Relaxed structures: ZrIr6Al5

Films of ZrIr6Al5 with (010) faces were cut to different thicknesses. Each has the bulk's composition, and bare surfaces. Indices refer to the conventional cell of the ordered crystal (Cmmm). On the cubic axes of the simpler crystal in which Al and Zr aren't told apart, (010) is of the type {110}. The in-plane lattice was held at the bulk's, and all atoms relaxed.

ZrIr6Al5 (Cmmm), relaxed in PBEsol (VASP):
{"group": "Cmmm", "cell": {"a": 4.166, "b": 12.514, "c": 6.53}, "sites": [["Al", "2d", 0, 0, 0.5], ["Al", "4i", 0, 0.3294, 0], ["Al", "4j", 0, 0.3339, 0.5], ["Ir", "4l", 0, 0.5, 0.2656], ["Ir", "8n", 0, 0.1695, 0.2586], ["Zr", "2a", 0, 0, 0]]}

The (010) surface of ZrIr6Al5 (Cmmm), 6.3 Å film, relaxed in r2SCAN (VASP):
12
Lattice="6.5246 0 0 0 4.1816 0 0 0 17.2745" pbc="T T F"
Al 3.262 0 6.434
Al 0 0 6.464
Ir 1.724 2.091 6.55
Ir 4.8 2.091 6.55
Ir 1.743 0 8.637
Ir 4.781 0 8.637
Zr 0 2.091 8.637
Al 3.262 2.091 8.637
Ir 1.724 2.091 10.725
Ir 4.8 2.091 10.725
Al 0 0 10.81
Al 3.262 0 10.841

The (010) surface of ZrIr6Al5 (Cmmm), 6.3 Å film, relaxed in PBEsol (VASP):
12
Lattice="6.5297 0 0 0 4.1658 0 0 0 17.2745" pbc="T T F"
Al 3.265 0 6.426
Al 0 0 6.476
Ir 1.727 2.083 6.567
Ir 4.802 2.083 6.567
Ir 1.74 0 8.637
Ir 4.789 0 8.637
Zr 0 2.083 8.637
Al 3.265 2.083 8.637
Ir 1.727 2.083 10.708
Ir 4.802 2.083 10.708
Al 0 0 10.798
Al 3.265 0 10.849

The (010) surface of ZrIr6Al5 (Cmmm), 12.5 Å film, relaxed in r2SCAN (VASP):
24
Lattice="6.5246 0 0 0 4.1816 0 0 0 23.5358" pbc="T T F"
Al 0 0 6.405
Al 3.262 0 6.381
Ir 1.742 2.091 6.548
Ir 4.783 2.091 6.548
Zr 0 2.091 8.571
Al 3.262 2.091 8.606
Ir 1.739 0 8.658
Ir 4.786 0 8.658
Al 3.262 0 10.716
Al 0 0 10.752
Ir 1.678 2.091 10.765
Ir 4.846 2.091 10.765
Ir 1.678 0 12.771
Ir 4.846 0 12.771
Al 0 2.091 12.783
Al 3.262 2.091 12.819
Al 3.262 0 14.929
Ir 1.739 2.091 14.877
Ir 4.786 2.091 14.877
Zr 0 0 14.965
Ir 1.742 0 16.988
Ir 4.783 0 16.988
Al 0 2.091 17.131
Al 3.262 2.091 17.155

The (010) surface of ZrIr6Al5 (Cmmm), 12.5 Å film, relaxed in PBEsol (VASP):
24
Lattice="6.5297 0 0 0 4.1658 0 0 0 23.5358" pbc="T T F"
Al 0 0 6.433
Al 3.265 0 6.383
Ir 1.748 2.083 6.579
Ir 4.782 2.083 6.579
Zr 0 2.083 8.582
Al 3.265 2.083 8.629
Ir 1.737 0 8.669
Ir 4.793 0 8.669
Al 0 0 10.744
Al 3.265 0 10.721
Ir 1.675 2.083 10.769
Ir 4.855 2.083 10.769
Ir 1.675 0 12.766
Ir 4.855 0 12.766
Al 0 2.083 12.791
Al 3.265 2.083 12.815
Al 3.265 0 14.907
Ir 1.737 2.083 14.867
Ir 4.793 2.083 14.867
Zr 0 0 14.954
Ir 1.748 0 16.957
Ir 4.782 0 16.957
Al 0 2.083 17.103
Al 3.265 2.083 17.153

The (010) surface of ZrIr6Al5 (Cmmm), 18.8 Å film, relaxed in r2SCAN (VASP):
36
Lattice="6.5246 0 0 0 4.1816 0 0 0 29.7971" pbc="T T F"
Al 0 0 6.38
Al 3.262 0 6.353
Ir 1.74 2.091 6.527
Ir 4.785 2.091 6.527
Zr 0 2.091 8.549
Ir 1.738 0 8.643
Ir 4.787 0 8.643
Al 3.262 2.091 8.581
Al 0 0 10.728
Al 3.262 0 10.695
Ir 1.685 2.091 10.755
Ir 4.84 2.091 10.755
Al 0 2.091 12.736
Ir 1.683 0 12.771
Ir 4.841 0 12.771
Al 3.262 2.091 12.805
Zr 0 0 14.899
Al 3.262 0 14.899
Ir 1.733 2.091 14.899
Ir 4.791 2.091 14.899
Ir 1.683 0 17.026
Ir 4.841 0 17.026
Al 3.262 2.091 16.992
Al 0 2.091 17.062
Ir 1.685 2.091 19.043
Ir 4.84 2.091 19.043
Al 0 0 19.069
Al 3.262 0 19.102
Ir 1.738 0 21.155
Ir 4.787 0 21.155
Zr 0 2.091 21.248
Al 3.262 2.091 21.216
Ir 1.74 2.091 23.27
Ir 4.785 2.091 23.27
Al 0 0 23.417
Al 3.262 0 23.444

The (010) surface of ZrIr6Al5 (Cmmm), 18.8 Å film, relaxed in PBEsol (VASP):
36
Lattice="6.5297 0 0 0 4.1658 0 0 0 29.7971" pbc="T T F"
Al 0 0 6.425
Al 3.265 0 6.373
Ir 1.746 2.083 6.576
Ir 4.784 2.083 6.576
Zr 0 2.083 8.578
Al 3.265 2.083 8.62
Ir 1.736 0 8.67
Ir 4.794 0 8.67
Al 0 0 10.737
Al 3.265 0 10.715
Ir 1.681 2.083 10.775
Ir 4.848 2.083 10.775
Ir 1.681 0 12.782
Ir 4.849 0 12.782
Al 0 2.083 12.757
Al 3.265 2.083 12.815
Zr 0 0 14.899
Al 3.265 0 14.899
Ir 1.732 2.083 14.899
Ir 4.798 2.083 14.899
Ir 1.681 0 17.015
Ir 4.849 0 17.015
Al 0 2.083 17.04
Al 3.265 2.083 16.982
Ir 1.681 2.083 19.022
Ir 4.848 2.083 19.022
Al 0 0 19.06
Al 3.265 0 19.082
Ir 1.736 0 21.127
Ir 4.794 0 21.127
Zr 0 2.083 21.219
Al 3.265 2.083 21.177
Ir 1.746 2.083 23.221
Ir 4.784 2.083 23.221
Al 0 0 23.372
Al 3.265 0 23.424
